Crystal record: SrAg2GeP (I4mm)

SrAg2GeP was modelled from SrPd2GeP (I4mm) by replacing Pd by Ag.

Method
The geometry is from r2SCAN (our DFT code, 500 eV cutoff) under symmetry constraints. Values from PBEsol (our DFT code) follow a separate relaxation.

Computing times, on virtual CPUs of a shared AMD EPYC server
Method | k-points | One run
r2SCAN (our DFT code) | 10×10×10 | 70 s on 1 CPU
PBEsol (our DFT code) | 10×10×10 | 31 s on 1 CPU
SCAN (VASP) | 10×10×10 | not given
HSE06 (our DFT code) | 8×8×8 | 68 s on 6 CPUs
One run is the wall time to compute the 5-atom cell from scratch, at fixed geometry with those k-points, plus any analysis of its bands, orbitals and charges, which differs between methods.

The formation energy's elemental references include orthorhombic P. The plasma energy is the unscreened one, from the bands' slopes on the Fermi surface, which was sampled on a fine grid of its own, and not on the k-mesh. It is not the plasmon's energy, which is shifted by transitions between bands. Among metals that have been measured, Drude fits to optical data mostly come within 10% of such values for simple and noble metals. They are up to about 40% lower for transition metals and their compounds, and lower still for strongly correlated ones. The mean over directions is a root mean square. The resistivity is only the part that phonons cause in a perfect, ordered crystal, by the Boltzmann equation with harmonic phonons and no thermal expansion. In tests, half of 74 compounds measured 1.1 to 2 times r2SCAN's value, or 1.2 to 2.1 times PBEsol's, in part from their defects. A quarter measured more, carbides often several times as much, and a few about a third less than was computed. The mean over directions is the inverse of the mean conductivity, and is near a polycrystal's value.

Structure
Tetragonal, I4mm (No. 107), with a = 4.377 Å, c = 10.859 Å
P 2a (0, 0, 0.3987)
Ge 2a (0, 0, 0.6152)
Sr 2a (0, 0, 0.9958)
Ag 4b (0, 1/2, 0.2497)

Properties
Formation energy (eV/atom): r2SCAN gives −0.471, PBEsol gives −0.460
Volume per atom (Å³): r2SCAN gives 20.81, PBEsol gives 20.02
Resistivity from phonons at 300 K (mean over directions), in μΩ cm: r2SCAN gives 16.2, PBEsol gives 14.7
Drude plasma energy (mean over directions), in eV: r2SCAN gives 4.33, PBEsol gives 4.34

It has no band gap in r2SCAN. It has none in HSE06 either.

Stability
At 0 K, r2SCAN finds no imaginary vibration in a supercell of 135 atoms.